Relaxed structures: ZnGa2S2TeSe

In ZnGa2S2TeSe, every Ga atom was replaced by Al, Sc or In. Each began in the structure of ZnGa2S2TeSe, and the atoms and the lattice relaxed within its symmetry.

ZnGa2S2TeSe (P1), relaxed in HSE06 (VASP):
7
Lattice="-2.1626 -0.9815 -5.0471 -2.1673 5.164 0.0812 6.5906 -0.009 0.0191" pbc="T T T"
Te -0.901 1.212 -4.326
S 2.126 2.791 -3.057
Ga 4.282 2.3 -2.421
S -1.193 4.236 -1.824
Ga 1.006 3.798 -1.311
Se 4.192 0.687 -0.597
Zn 6.508 0.03 -0.001

ZnGa2S2TeSe (P1), relaxed in PBEsol+U (VASP):
7
Lattice="-2.1276 -0.9619 -4.9364 -2.1368 5.0732 0.0789 6.5306 0.0053 -0.0041" pbc="T T T"
Te -0.842 1.153 -4.229
S 2.098 2.727 -3.055
Ga 4.255 2.281 -2.392
S -1.186 4.227 -1.808
Ga 1.005 3.744 -1.296
Se 4.174 0.703 -0.538
Zn 6.45 0.024 -0.028

ZnAl2S2TeSe (P1), relaxed in PBEsol (GPAW):
7
Lattice="-2.1349 -0.9665 -4.9635 -2.1572 5.1144 0.0817 6.5399 -0.017 0.0058" pbc="T T T"
Te -0.87 1.188 -4.248
S 2.102 2.744 -3.029
Al 4.236 2.28 -2.375
S -1.185 4.205 -1.816
Al 0.995 3.765 -1.312
Se 4.159 0.677 -0.562
Zn 6.467 0.03 -0.024

ZnAl2S2TeSe (P1), relaxed in r2SCAN (VASP):
7
Lattice="-2.1527 -0.9762 -5.02 -2.172 5.1598 0.0824 6.5765 -0.0208 0.0144" pbc="T T T"
Te -0.925 1.222 -4.306
S 2.133 2.802 -3.027
Al 4.253 2.298 -2.389
S -1.186 4.195 -1.801
Al 0.998 3.796 -1.326
Se 4.191 0.66 -0.616
Zn 6.504 0.028 -0.015

ZnAl2S2TeSe (P1), relaxed in PBEsol+U (VASP):
7
Lattice="-2.1273 -0.9632 -4.9409 -2.1469 5.0966 0.0803 6.5253 -0.0099 0.0007" pbc="T T T"
Te -0.874 1.174 -4.238
S 2.105 2.755 -3.032
Al 4.232 2.284 -2.368
S -1.185 4.202 -1.792
Al 0.996 3.761 -1.312
Se 4.171 0.677 -0.56
Zn 6.45 0.017 -0.029

ZnIn2S2TeSe (P1), relaxed in PBEsol (GPAW):
7
Lattice="-2.1914 -0.9773 -5.0555 -2.2195 5.2853 0.0633 6.882 0.0482 -0.0794" pbc="T T T"
Te -0.769 1.116 -4.363
S 2.216 2.889 -3.326
In 4.524 2.392 -2.55
S -1.266 4.505 -1.875
In 1.097 3.932 -1.355
Se 4.464 0.797 -0.489
Zn 6.796 0.107 -0.105

ZnIn2S2TeSe (P1), relaxed in PBEsol+U (VASP):
7
Lattice="-2.1868 -0.9762 -5.0402 -2.2116 5.2816 0.0613 6.8817 0.0584 -0.0872" pbc="T T T"
Te -0.774 1.105 -4.363
S 2.228 2.917 -3.34
In 4.532 2.404 -2.55
S -1.27 4.511 -1.849
In 1.103 3.941 -1.358
Se 4.489 0.799 -0.49
Zn 6.793 0.098 -0.113

ZnAl2S2TeSe (P1), held on the lattice of ZnGa2S2TeSe, relaxed in HSE06 (VASP):
7
Lattice="-2.1625 -0.9815 -5.0465 -2.1674 5.1638 0.0812 6.5907 -0.0091 0.019" pbc="T T T"
Te -0.927 1.231 -4.33
S 2.145 2.813 -3.031
Al 4.27 2.309 -2.402
S -1.18 4.189 -1.807
Al 1.007 3.801 -1.33
Se 4.191 0.669 -0.632
Zn 6.513 0.042 -0.005

ZnAl2S2TeSe (P1), held on the lattice of ZnGa2S2TeSe, relaxed in PBEsol (GPAW):
7
Lattice="-2.1421 -0.9667 -4.9638 -2.1528 5.0993 0.0798 6.5676 0.0003 0" pbc="T T T"
Te -0.869 1.185 -4.251
S 2.124 2.748 -3.034
Al 4.263 2.291 -2.382
S -1.176 4.194 -1.816
Al 1.009 3.762 -1.317
Se 4.181 0.688 -0.569
Zn 6.492 0.047 -0.029

ZnAl2S2TeSe (P1), held on the lattice of ZnGa2S2TeSe, relaxed in r2SCAN (VASP):
7
Lattice="-2.1576 -0.9764 -5.0156 -2.1691 5.1488 0.0813 6.593 -0.0101 0.0116" pbc="T T T"
Te -0.925 1.219 -4.303
S 2.146 2.801 -3.027
Al 4.269 2.304 -2.39
S -1.18 4.188 -1.801
Al 1.006 3.794 -1.328
Se 4.203 0.667 -0.616
Zn 6.519 0.038 -0.019

ZnAl2S2TeSe (P1), held on the lattice of ZnGa2S2TeSe, relaxed in PBEsol+U (VASP):
7
Lattice="-2.1278 -0.9621 -4.9373 -2.1367 5.0729 0.0791 6.5298 0.0052 -0.0035" pbc="T T T"
Te -0.867 1.166 -4.236
S 2.114 2.746 -3.035
Al 4.243 2.288 -2.371
S -1.176 4.189 -1.795
Al 1.005 3.75 -1.314
Se 4.176 0.687 -0.561
Zn 6.454 0.031 -0.031
